Computed properties of Ba3O2 (I41md)

The starting structure is a calculated one from the Alexandria database (agm005529951).

Method
VASP relaxed the cell in r2SCAN, with PBE PAW potentials (O, Ba_sv_GW), a 520 eV cutoff, Gaussian smearing of 0.1 eV. That geometry also served for TM (VASP). A copy was also relaxed with PBEsol (VASP) and the machine-learned potential MACE-MPA-0.

Computing times, on virtual CPUs of a shared Intel Xeon server
Method | k-points | One run
r2SCAN (VASP) | 6×6×6 | 4.4 min on 8 CPUs
PBEsol (VASP) | 6×6×6 | 4.2 min on 4 CPUs
TM (VASP) | 6×6×6 | 8.8 min on 4 CPUs
HSE06 (VASP) | 6×6×6 | 57 min on 16 CPUs
MACE-MPA-0 | n/a | under 1 s on 1 CPU
One run is the wall time to compute the 10-atom cell from scratch, at fixed geometry with those k-points, plus any analysis of its bands, orbitals and charges, which differs between methods. HSE06 (VASP) takes its exact exchange from every second k-point along each axis.

TM is Tao and Mo's meta-GGA, which comes from an expansion of the density matrix. TM typically makes a semiconductor's gap 1.0 eV too narrow. The density of states is a broadened average over interpolated bands, and can be 20% or more from the value at the Fermi level itself.

Structure
{"space_group": "I41md (No. 109)", "abc_angstrom": [7.815, 7.815, 12.156], "angles": [90, 90, 90], "sites": [["O", "8b", 0.2148, 0, 0.3975], ["Ba", "4a", 0, 0, 0.7465], ["Ba", "8b", 0.2652, 0, 0.1896]]}

Stability
At 0 K, MACE-MPA-0 finds almost no stiffness against one strain.

Properties
Band gap (eV): r2SCAN gives 0.03, PBEsol gives 0.00, TM gives 0.00
Formation energy (eV/atom): r2SCAN gives −2.196, PBEsol gives −2.065, MACE-MPA-0 gives −2.024
Volume per atom (Å³): r2SCAN gives 37.12, PBEsol gives 35.64, MACE-MPA-0 gives 38.87
Density of states at E_F (states/eV per atom): PBEsol gives 0.46, TM gives 0.43

OFR2 in the program VASP has no result, as it failed a test of convergence.